Relaxed structures: NaGa4

A uniaxial stress strained NaGa4 along [001]. Positive strain is tensile. The atoms and the rest of the lattice relaxed, so that the only stress is the imposed one.

NaGa4 (I4/mmm), relaxed in AM05 (SIESTA):
{"group": "I4/mmm", "cell": {"a": 4.206, "c": 11.196}, "sites": [["Ga", "4d", 0, 0.5, 0.25], ["Ga", "4e", 0, 0, 0.3892], ["Na", "2a", 0, 0, 0]]}

NaGa4 (I4/mmm), -0.5% uniaxial strain along [001], relaxed in PBEsol (GPAW):
{"group": "I4/mmm", "cell": {"a": 4.217, "c": 11.164}, "sites": [["Ga", "4d", 0, 0.5, 0.25], ["Ga", "4e", 0, 0, 0.3893], ["Na", "2a", 0, 0, 0]]}

NaGa4 (I4/mmm), -0.5% uniaxial strain along [001], relaxed in LDA (VASP):
{"group": "I4/mmm", "cell": {"a": 4.132, "c": 10.927}, "sites": [["Ga", "4d", 0, 0.5, 0.25], ["Ga", "4e", 0, 0, 0.3894], ["Na", "2a", 0, 0, 0]]}

NaGa4 (I4/mmm), -0.5% uniaxial strain along [001], relaxed in AM05 (SIESTA):
{"group": "I4/mmm", "cell": {"a": 4.212, "c": 11.138}, "sites": [["Ga", "4d", 0, 0.5, 0.25], ["Ga", "4e", 0, 0, 0.3891], ["Na", "2a", 0, 0, 0]]}

NaGa4 (I4/mmm), +0.5% uniaxial strain along [001], relaxed in PBEsol (GPAW):
{"group": "I4/mmm", "cell": {"a": 4.207, "c": 11.277}, "sites": [["Ga", "4d", 0, 0.5, 0.25], ["Ga", "4e", 0, 0, 0.3894], ["Na", "2a", 0, 0, 0]]}

NaGa4 (I4/mmm), +0.5% uniaxial strain along [001], relaxed in LDA (VASP):
{"group": "I4/mmm", "cell": {"a": 4.121, "c": 11.037}, "sites": [["Ga", "4d", 0, 0.5, 0.25], ["Ga", "4e", 0, 0, 0.3895], ["Na", "2a", 0, 0, 0]]}

NaGa4 (I4/mmm), +0.5% uniaxial strain along [001], relaxed in AM05 (SIESTA):
{"group": "I4/mmm", "cell": {"a": 4.201, "c": 11.25}, "sites": [["Ga", "4d", 0, 0.5, 0.25], ["Ga", "4e", 0, 0, 0.3893], ["Na", "2a", 0, 0, 0]]}

NaGa4 (I4/mmm), +1% uniaxial strain along [001], relaxed in PBEsol (GPAW) (doubtful):
{"group": "I4/mmm", "cell": {"a": 4.202, "c": 11.333}, "sites": [["Ga", "4d", 0, 0.5, 0.25], ["Ga", "4e", 0, 0, 0.3895], ["Na", "2a", 0, 0, 0]]}

NaGa4 (I4/mmm), +1% uniaxial strain along [001], relaxed in LDA (VASP):
{"group": "I4/mmm", "cell": {"a": 4.117, "c": 11.092}, "sites": [["Ga", "4d", 0, 0.5, 0.25], ["Ga", "4e", 0, 0, 0.3896], ["Na", "2a", 0, 0, 0]]}

NaGa4 (I4/mmm), +1% uniaxial strain along [001], relaxed in r2SCAN (GPAW):
{"group": "I4/mmm", "cell": {"a": 4.199, "c": 11.283}, "sites": [["Ga", "4d", 0, 0.5, 0.25], ["Ga", "4e", 0, 0, 0.3893], ["Na", "2a", 0, 0, 0]]}

NaGa4 (I4/mmm), +1% uniaxial strain along [001], relaxed in AM05 (SIESTA):
{"group": "I4/mmm", "cell": {"a": 4.196, "c": 11.306}, "sites": [["Ga", "4d", 0, 0.5, 0.25], ["Ga", "4e", 0, 0, 0.3893], ["Na", "2a", 0, 0, 0]]}

NaGa4 (I4/mmm), +1% uniaxial strain along [001], other dimensions held, relaxed in PBEsol (GPAW):
{"group": "I4/mmm", "cell": {"a": 4.212, "c": 11.333}, "sites": [["Ga", "4d", 0, 0.5, 0.25], ["Ga", "4e", 0, 0, 0.3894], ["Na", "2a", 0, 0, 0]]}

NaGa4 (I4/mmm), +1% uniaxial strain along [001], other dimensions held, relaxed in LDA (VASP):
{"group": "I4/mmm", "cell": {"a": 4.126, "c": 11.092}, "sites": [["Ga", "4d", 0, 0.5, 0.25], ["Ga", "4e", 0, 0, 0.3895], ["Na", "2a", 0, 0, 0]]}

NaGa4 (I4/mmm), +1% uniaxial strain along [001], other dimensions held, relaxed in AM05 (SIESTA):
{"group": "I4/mmm", "cell": {"a": 4.206, "c": 11.306}, "sites": [["Ga", "4d", 0, 0.5, 0.25], ["Ga", "4e", 0, 0, 0.3892], ["Na", "2a", 0, 0, 0]]}
